Relaxed structures: Sr4PSe2

In Sr4PSe2, one P atom in 6 was replaced by S, As or Te. All runs used one cell of 42 atoms, in which the atoms and the lattice relaxed.

Sr4PSe2 (Cmcm), relaxed in r2SCAN:
{"group": "Cmcm", "cell": {"a": 4.344, "b": 14.373, "c": 14.688}, "sites": [["P", "4c", 0, 0.1149, 0.25], ["Se", "8f", 0, 0.365, 0.0601], ["Sr", "4a", 0, 0, 0], ["Sr", "4c", 0, 0.4635, 0.25], ["Sr", "8f", 0, 0.2778, 0.6295]]}

Sr4PSe2 (Cmcm), relaxed in PBEsol:
{"group": "Cmcm", "cell": {"a": 4.283, "b": 14.194, "c": 14.461}, "sites": [["P", "4c", 0, 0.1148, 0.25], ["Se", "8f", 0, 0.3643, 0.0624], ["Sr", "4a", 0, 0, 0], ["Sr", "4c", 0, 0.4648, 0.25], ["Sr", "8f", 0, 0.2791, 0.6286]]}

Sr4PSe2 (Cmcm), relaxed in HSE06:
{"group": "Cmcm", "cell": {"a": 4.333, "b": 14.387, "c": 14.733}, "sites": [["P", "4c", 0, 0.1157, 0.25], ["Se", "8f", 0, 0.3653, 0.0596], ["Sr", "4a", 0, 0, 0], ["Sr", "4c", 0, 0.4642, 0.25], ["Sr", "8f", 0, 0.2777, 0.6295]]}

S substituting for P in Sr4PSe2 (Cmcm), 1 in 6, relaxed in r2SCAN:
{"group": "Amm2", "cell": {"a": 14.732, "b": 12.998, "c": 14.364}, "sites": [["P", "2b", 0.5, 0, 0.2272], ["P", "4d", 0, 0.1707, 0.9465], ["P", "4e", 0.5, 0.1658, 0.7143], ["S", "2a", 0, 0, 0.4568], ["Se", "4c", 0.1889, 0, 0.6974], ["Se", "4c", 0.3077, 0, 0.9677], ["Se", "8f", 0.1931, 0.1638, 0.2001], ["Se", "8f", 0.3086, 0.1661, 0.468], ["Sr", "2a", 0, 0, 0.7962], ["Sr", "2b", 0.5, 0, 0.8692], ["Sr", "4c", 0.1195, 0, 0.0587], ["Sr", "4c", 0.2843, 0, 0.3219], ["Sr", "4c", 0.3788, 0, 0.6114], ["Sr", "4d", 0, 0.1609, 0.2939], ["Sr", "4e", 0.5, 0.1777, 0.3723], ["Sr", "8f", 0.1212, 0.1688, 0.5584], ["Sr", "8f", 0.2415, 0.1668, 0.8359], ["Sr", "8f", 0.3807, 0.1684, 0.1081]]}

S substituting for P in Sr4PSe2 (Cmcm), 1 in 6, relaxed in PBEsol:
{"group": "Amm2", "cell": {"a": 14.504, "b": 12.812, "c": 14.172}, "sites": [["P", "2b", 0.5, 0, 0.2258], ["P", "4d", 0, 0.1705, 0.9468], ["P", "4e", 0.5, 0.1661, 0.7165], ["S", "2a", 0, 0, 0.4542], ["Se", "4c", 0.187, 0, 0.6968], ["Se", "4c", 0.3114, 0, 0.9691], ["Se", "8f", 0.1899, 0.1644, 0.1991], ["Se", "8f", 0.3109, 0.1661, 0.4691], ["Sr", "2a", 0, 0, 0.7978], ["Sr", "2b", 0.5, 0, 0.8686], ["Sr", "4c", 0.1207, 0, 0.0557], ["Sr", "4c", 0.2786, 0, 0.323], ["Sr", "4c", 0.3783, 0, 0.6126], ["Sr", "4d", 0, 0.1621, 0.2955], ["Sr", "4e", 0.5, 0.1744, 0.3718], ["Sr", "8f", 0.122, 0.1685, 0.5563], ["Sr", "8f", 0.2467, 0.1666, 0.8344], ["Sr", "8f", 0.3798, 0.168, 0.1107]]}

S substituting for P in Sr4PSe2 (Cmcm), 1 in 6, relaxed in HSE06:
{"group": "Amm2", "cell": {"a": 14.797, "b": 12.964, "c": 14.389}, "sites": [["P", "2b", 0.5, 0, 0.2301], ["P", "4d", 0, 0.1712, 0.9468], ["P", "4e", 0.5, 0.1652, 0.7117], ["S", "2a", 0, 0, 0.4578], ["Se", "4c", 0.1897, 0, 0.6985], ["Se", "4c", 0.3058, 0, 0.9672], ["Se", "8f", 0.1945, 0.1641, 0.2003], ["Se", "8f", 0.3087, 0.1652, 0.4676], ["Sr", "2a", 0, 0, 0.7962], ["Sr", "2b", 0.5, 0, 0.8694], ["Sr", "4c", 0.119, 0, 0.0597], ["Sr", "4c", 0.2853, 0, 0.321], ["Sr", "4c", 0.378, 0, 0.6129], ["Sr", "4d", 0, 0.1608, 0.2932], ["Sr", "4e", 0.5, 0.1812, 0.3703], ["Sr", "8f", 0.1209, 0.1683, 0.5586], ["Sr", "8f", 0.2386, 0.1672, 0.8373], ["Sr", "8f", 0.3808, 0.1686, 0.1073]]}

As substituting for P in Sr4PSe2 (Cmcm), 1 in 6, relaxed in r2SCAN:
{"group": "Amm2", "cell": {"a": 14.7, "b": 13.064, "c": 14.382}, "sites": [["As", "2a", 0, 0, 0.4432], ["P", "2b", 0.5, 0, 0.2148], ["P", "4d", 0, 0.1653, 0.951], ["P", "4e", 0.5, 0.1672, 0.7196], ["Se", "4c", 0.1915, 0, 0.6987], ["Se", "4c", 0.3107, 0, 0.9681], ["Se", "8f", 0.1904, 0.1662, 0.1988], ["Se", "8f", 0.31, 0.1665, 0.4682], ["Sr", "2a", 0, 0, 0.7968], ["Sr", "2b", 0.5, 0, 0.8698], ["Sr", "4c", 0.1214, 0, 0.0547], ["Sr", "4c", 0.2389, 0, 0.3379], ["Sr", "4c", 0.3799, 0, 0.61], ["Sr", "4d", 0, 0.175, 0.295], ["Sr", "4e", 0.5, 0.1631, 0.3689], ["Sr", "8f", 0.1211, 0.169, 0.5573], ["Sr", "8f", 0.2555, 0.1667, 0.8315], ["Sr", "8f", 0.3794, 0.1661, 0.1111]]}

As substituting for P in Sr4PSe2 (Cmcm), 1 in 6, relaxed in PBEsol:
{"group": "Amm2", "cell": {"a": 14.483, "b": 12.886, "c": 14.19}, "sites": [["As", "2a", 0, 0, 0.4436], ["P", "2b", 0.5, 0, 0.216], ["P", "4d", 0, 0.1654, 0.9502], ["P", "4e", 0.5, 0.167, 0.7195], ["Se", "4c", 0.1887, 0, 0.6978], ["Se", "4c", 0.3125, 0, 0.969], ["Se", "8f", 0.1886, 0.1663, 0.198], ["Se", "8f", 0.3124, 0.1666, 0.469], ["Sr", "2a", 0, 0, 0.7977], ["Sr", "2b", 0.5, 0, 0.8688], ["Sr", "4c", 0.1219, 0, 0.0541], ["Sr", "4c", 0.2423, 0, 0.3369], ["Sr", "4c", 0.379, 0, 0.6118], ["Sr", "4d", 0, 0.1742, 0.2953], ["Sr", "4e", 0.5, 0.1642, 0.368], ["Sr", "8f", 0.122, 0.1689, 0.5556], ["Sr", "8f", 0.2536, 0.1665, 0.8322], ["Sr", "8f", 0.3787, 0.1663, 0.1124]]}

As substituting for P in Sr4PSe2 (Cmcm), 1 in 6, relaxed in HSE06:
{"group": "Amm2", "cell": {"a": 14.751, "b": 13.032, "c": 14.395}, "sites": [["As", "2a", 0, 0, 0.4424], ["P", "2b", 0.5, 0, 0.2137], ["P", "4d", 0, 0.1648, 0.9524], ["P", "4e", 0.5, 0.1674, 0.7191], ["Se", "4c", 0.1926, 0, 0.699], ["Se", "4c", 0.3105, 0, 0.9675], ["Se", "8f", 0.1906, 0.1657, 0.1991], ["Se", "8f", 0.3095, 0.1667, 0.468], ["Sr", "2a", 0, 0, 0.7967], ["Sr", "2b", 0.5, 0, 0.869], ["Sr", "4c", 0.1217, 0, 0.0541], ["Sr", "4c", 0.2374, 0, 0.3388], ["Sr", "4c", 0.3801, 0, 0.6096], ["Sr", "4d", 0, 0.177, 0.2958], ["Sr", "4e", 0.5, 0.1625, 0.3684], ["Sr", "8f", 0.1209, 0.1693, 0.5578], ["Sr", "8f", 0.2562, 0.1668, 0.8311], ["Sr", "8f", 0.3793, 0.1658, 0.1112]]}

Te substituting for P in Sr4PSe2 (Cmcm), 1 in 6, relaxed in r2SCAN:
{"group": "Amm2", "cell": {"a": 14.756, "b": 13.13, "c": 14.394}, "sites": [["P", "2b", 0.5, 0, 0.2242], ["P", "4d", 0, 0.1663, 0.9508], ["P", "4e", 0.5, 0.1665, 0.717], ["Se", "4c", 0.192, 0, 0.697], ["Se", "4c", 0.3093, 0, 0.9678], ["Se", "8f", 0.1943, 0.1626, 0.2012], ["Se", "8f", 0.3105, 0.1682, 0.4691], ["Sr", "2a", 0, 0, 0.7942], ["Sr", "2b", 0.5, 0, 0.8699], ["Sr", "4c", 0.1211, 0, 0.0557], ["Sr", "4c", 0.2713, 0, 0.3296], ["Sr", "4c", 0.3798, 0, 0.6097], ["Sr", "4d", 0, 0.1808, 0.2871], ["Sr", "4e", 0.5, 0.1721, 0.3718], ["Sr", "8f", 0.1245, 0.1764, 0.5615], ["Sr", "8f", 0.2532, 0.1659, 0.832], ["Sr", "8f", 0.3813, 0.1662, 0.1095], ["Te", "2a", 0, 0, 0.4456]]}

Te substituting for P in Sr4PSe2 (Cmcm), 1 in 6, relaxed in PBEsol:
{"group": "Amm2", "cell": {"a": 14.533, "b": 12.946, "c": 14.192}, "sites": [["P", "2b", 0.5, 0, 0.2225], ["P", "4d", 0, 0.1664, 0.9507], ["P", "4e", 0.5, 0.1666, 0.7182], ["Se", "4c", 0.1893, 0, 0.6965], ["Se", "4c", 0.3123, 0, 0.9689], ["Se", "8f", 0.192, 0.1633, 0.2003], ["Se", "8f", 0.3129, 0.168, 0.4699], ["Sr", "2a", 0, 0, 0.796], ["Sr", "2b", 0.5, 0, 0.8689], ["Sr", "4c", 0.1221, 0, 0.0545], ["Sr", "4c", 0.2642, 0, 0.3315], ["Sr", "4c", 0.3789, 0, 0.6111], ["Sr", "4d", 0, 0.182, 0.2871], ["Sr", "4e", 0.5, 0.1696, 0.3703], ["Sr", "8f", 0.1254, 0.1759, 0.5594], ["Sr", "8f", 0.255, 0.1658, 0.8316], ["Sr", "8f", 0.3804, 0.1659, 0.1117], ["Te", "2a", 0, 0, 0.4433]]}

Te substituting for P in Sr4PSe2 (Cmcm), 1 in 6, relaxed in HSE06:
{"group": "Amm2", "cell": {"a": 14.812, "b": 13.097, "c": 14.413}, "sites": [["P", "2b", 0.5, 0, 0.226], ["P", "4d", 0, 0.1658, 0.9519], ["P", "4e", 0.5, 0.1664, 0.7152], ["Se", "4c", 0.1932, 0, 0.6971], ["Se", "4c", 0.308, 0, 0.9667], ["Se", "8f", 0.1949, 0.1615, 0.2016], ["Se", "8f", 0.3102, 0.1683, 0.4689], ["Sr", "2a", 0, 0, 0.7934], ["Sr", "2b", 0.5, 0, 0.8694], ["Sr", "4c", 0.1212, 0, 0.0551], ["Sr", "4c", 0.2734, 0, 0.3295], ["Sr", "4c", 0.3796, 0, 0.61], ["Sr", "4d", 0, 0.1824, 0.2879], ["Sr", "4e", 0.5, 0.1743, 0.371], ["Sr", "8f", 0.1241, 0.1767, 0.5622], ["Sr", "8f", 0.2508, 0.1661, 0.8323], ["Sr", "8f", 0.3813, 0.166, 0.1092], ["Te", "2a", 0, 0, 0.4459]]}
